Computed properties of LiGe2As3 (Imm2)

This crystal was built from CuGe2As3 (Imm2) by replacing Cu by Li.

How was it computed?
r2SCAN: meta-GGA DFT (our DFT code), gave the structure
PBEsol: plane-wave DFT (our DFT code), relaxed for itself
PET-OMat-S: machine-learned potential, relaxed for itself

Computing times, on virtual CPUs of a shared AMD EPYC server
Method | k-points | One run
r2SCAN (our DFT code) | 9×9×9 | 2.7 min on 1 CPU
r2SCAN (VASP) | 9×9×9 | not given
PBEsol (our DFT code) | 9×9×9 | 1.7 min on 1 CPU
r2SCAN+SOC (our DFT code) | 9×9×9 | 2.4 min on 2 CPUs
mBEEF (VASP) | 9×9×9 | not given
HSE06 (our DFT code) | 7×7×7 | 2 min on 6 CPUs
PET-OMat-S | n/a | under 1 s on 1 CPU
One run is the wall time to compute the 6-atom cell from scratch, at fixed geometry with those k-points, plus any analysis of its bands, orbitals and charges, which differs between methods.

The density of states is a broadened average over interpolated bands, and can be 20% or more from the value at the Fermi level itself.

What does the calculation predict?
Formation energy (eV/atom): r2SCAN gives −0.203, PBEsol gives −0.114, PET-OMat-S gives −0.149
Volume per atom (Å³): r2SCAN gives 23.01, PBEsol gives 22.83, PET-OMat-S gives 23.88
Bulk modulus (GPa): PET-OMat-S gives 42
Density of states at E_F (states/eV per atom): r2SCAN gives 0.05, PBEsol gives 0.09

It has no band gap in r2SCAN, and the states at the Fermi level are mainly As p.

What is known of its stability?
At 0 K, PET-OMat-S finds no imaginary vibration in a supercell of 24 atoms.

Where are the atoms?
data_LiGe2As3
_symmetry_space_group_name_H-M 'Imm2'
_symmetry_Int_Tables_number 44
_cell_length_a 3.947
_cell_length_b 11.99
_cell_length_c 5.834
_cell_angle_alpha 90
_cell_angle_beta 90
_cell_angle_gamma 90
loop_
_atom_site_label
_atom_site_fract_x
_atom_site_fract_y
_atom_site_fract_z
Li1 0 0 0.9999
Ge1 0 0.3351 0.0254
As1 0 0.5 0.2525
As2 0 0.1675 0.2664